Relaxed structures: MgPt5Sn

In MgPt5Sn, every Pt atom was replaced by Ni, Cu or Pd. Each began in the structure of MgPt5Sn, and the atoms and the lattice relaxed within its symmetry.

MgPt5Sn (P4/mmm), relaxed in PBEsol (VASP):
{"group": "P4/mmm", "cell": {"a": 3.898, "c": 7.716}, "sites": [["Mg", "1a", 0, 0, 0], ["Pt", "1c", 0.5, 0.5, 0], ["Pt", "4i", 0, 0.5, 0.2547], ["Sn", "1d", 0.5, 0.5, 0.5]]}

MgPt5Sn (P4/mmm), relaxed in rVV10 (our DFT code):
{"group": "P4/mmm", "cell": {"a": 3.99, "c": 7.879}, "sites": [["Mg", "1a", 0, 0, 0], ["Pt", "1c", 0.5, 0.5, 0], ["Pt", "4i", 0, 0.5, 0.2553], ["Sn", "1d", 0.5, 0.5, 0.5]]}

MgPt5Sn (P4/mmm), relaxed in LAK (VASP):
{"group": "P4/mmm", "cell": {"a": 3.983, "c": 7.81}, "sites": [["Mg", "1a", 0, 0, 0], ["Pt", "1c", 0.5, 0.5, 0], ["Pt", "4i", 0, 0.5, 0.2573], ["Sn", "1d", 0.5, 0.5, 0.5]]}

MgPt5Sn (P4/mmm), relaxed in HISS (our DFT code):
{"group": "P4/mmm", "cell": {"a": 3.908, "c": 7.664}, "sites": [["Mg", "1a", 0, 0, 0], ["Pt", "1c", 0.5, 0.5, 0], ["Pt", "4i", 0, 0.5, 0.259], ["Sn", "1d", 0.5, 0.5, 0.5]]}

MgPt5Sn (P4/mmm), relaxed in HSE06 (our DFT code):
{"group": "P4/mmm", "cell": {"a": 3.914, "c": 7.713}, "sites": [["Mg", "1a", 0, 0, 0], ["Pt", "1c", 0.5, 0.5, 0], ["Pt", "4i", 0, 0.5, 0.2582], ["Sn", "1d", 0.5, 0.5, 0.5]]}

MgNi5Sn (P4/mmm), relaxed in PBEsol (VASP):
{"group": "P4/mmm", "cell": {"a": 3.521, "c": 7.453}, "sites": [["Mg", "1a", 0, 0, 0], ["Ni", "1c", 0.5, 0.5, 0], ["Ni", "4i", 0, 0.5, 0.2471], ["Sn", "1d", 0.5, 0.5, 0.5]]}

MgNi5Sn (P4/mmm), relaxed in rVV10 (our DFT code):
{"group": "P4/mmm", "cell": {"a": 3.597, "c": 7.581}, "sites": [["Mg", "1a", 0, 0, 0], ["Ni", "1c", 0.5, 0.5, 0], ["Ni", "4i", 0, 0.5, 0.2459], ["Sn", "1d", 0.5, 0.5, 0.5]]}

MgNi5Sn (P4/mmm), relaxed in HSE06 (our DFT code):
{"group": "P4/mmm", "cell": {"a": 3.548, "c": 7.404}, "sites": [["Mg", "1a", 0, 0, 0], ["Ni", "1c", 0.5, 0.5, 0], ["Ni", "4i", 0, 0.5, 0.2497], ["Sn", "1d", 0.5, 0.5, 0.5]]}

MgCu5Sn (P4/mmm), relaxed in PBEsol (VASP):
{"group": "P4/mmm", "cell": {"a": 3.572, "c": 7.991}, "sites": [["Cu", "1c", 0.5, 0.5, 0], ["Cu", "4i", 0, 0.5, 0.2451], ["Mg", "1a", 0, 0, 0], ["Sn", "1d", 0.5, 0.5, 0.5]]}

MgCu5Sn (P4/mmm), relaxed in rVV10 (our DFT code):
{"group": "P4/mmm", "cell": {"a": 3.654, "c": 8.158}, "sites": [["Cu", "1c", 0.5, 0.5, 0], ["Cu", "4i", 0, 0.5, 0.2431], ["Mg", "1a", 0, 0, 0], ["Sn", "1d", 0.5, 0.5, 0.5]]}

MgCu5Sn (P4/mmm), relaxed in HSE06 (our DFT code):
{"group": "P4/mmm", "cell": {"a": 3.574, "c": 8.349}, "sites": [["Cu", "1c", 0.5, 0.5, 0], ["Cu", "4i", 0, 0.5, 0.2458], ["Mg", "1a", 0, 0, 0], ["Sn", "1d", 0.5, 0.5, 0.5]]}

MgPd5Sn (P4/mmm), relaxed in PBEsol (VASP):
{"group": "P4/mmm", "cell": {"a": 3.934, "c": 7.491}, "sites": [["Mg", "1a", 0, 0, 0], ["Pd", "1c", 0.5, 0.5, 0], ["Pd", "4i", 0, 0.5, 0.2613], ["Sn", "1d", 0.5, 0.5, 0.5]]}

MgPd5Sn (P4/mmm), relaxed in rVV10 (our DFT code):
{"group": "P4/mmm", "cell": {"a": 4.041, "c": 7.603}, "sites": [["Mg", "1a", 0, 0, 0], ["Pd", "1c", 0.5, 0.5, 0], ["Pd", "4i", 0, 0.5, 0.2612], ["Sn", "1d", 0.5, 0.5, 0.5]]}

MgPd5Sn (P4/mmm), relaxed in LAK (VASP):
{"group": "P4/mmm", "cell": {"a": 4.159, "c": 7.367}, "sites": [["Mg", "1a", 0, 0, 0], ["Pd", "1c", 0.5, 0.5, 0], ["Pd", "4i", 0, 0.5, 0.2645], ["Sn", "1d", 0.5, 0.5, 0.5]]}

MgPd5Sn (P4/mmm), relaxed in HISS (our DFT code):
{"group": "P4/mmm", "cell": {"a": 4.033, "c": 7.268}, "sites": [["Mg", "1a", 0, 0, 0], ["Pd", "1c", 0.5, 0.5, 0], ["Pd", "4i", 0, 0.5, 0.2667], ["Sn", "1d", 0.5, 0.5, 0.5]]}

MgPd5Sn (P4/mmm), relaxed in HSE06 (our DFT code):
{"group": "P4/mmm", "cell": {"a": 4.029, "c": 7.305}, "sites": [["Mg", "1a", 0, 0, 0], ["Pd", "1c", 0.5, 0.5, 0], ["Pd", "4i", 0, 0.5, 0.2651], ["Sn", "1d", 0.5, 0.5, 0.5]]}

MgCu5Sn (P4/mmm), held on the lattice of MgPt5Sn, relaxed in r2SCAN (VASP):
{"group": "P4/mmm", "cell": {"a": 3.923, "c": 7.743}, "sites": [["Cu", "1c", 0.5, 0.5, 0], ["Cu", "4i", 0, 0.5, 0.2431], ["Mg", "1a", 0, 0, 0], ["Sn", "1d", 0.5, 0.5, 0.5]]}

MgCu5Sn (P4/mmm), held on the lattice of MgPt5Sn, relaxed in PBEsol (VASP):
{"group": "P4/mmm", "cell": {"a": 3.898, "c": 7.716}, "sites": [["Cu", "1c", 0.5, 0.5, 0], ["Cu", "4i", 0, 0.5, 0.2426], ["Mg", "1a", 0, 0, 0], ["Sn", "1d", 0.5, 0.5, 0.5]]}

MgCu5Sn (P4/mmm), held on the lattice of MgPt5Sn, relaxed in rVV10 (our DFT code):
{"group": "P4/mmm", "cell": {"a": 3.99, "c": 7.879}, "sites": [["Cu", "1c", 0.5, 0.5, 0], ["Cu", "4i", 0, 0.5, 0.2388], ["Mg", "1a", 0, 0, 0], ["Sn", "1d", 0.5, 0.5, 0.5]]}

MgCu5Sn (P4/mmm), held on the lattice of MgPt5Sn, relaxed in HSE06 (our DFT code):
{"group": "P4/mmm", "cell": {"a": 3.914, "c": 7.712}, "sites": [["Cu", "1c", 0.5, 0.5, 0], ["Cu", "4i", 0, 0.5, 0.2469], ["Mg", "1a", 0, 0, 0], ["Sn", "1d", 0.5, 0.5, 0.5]]}
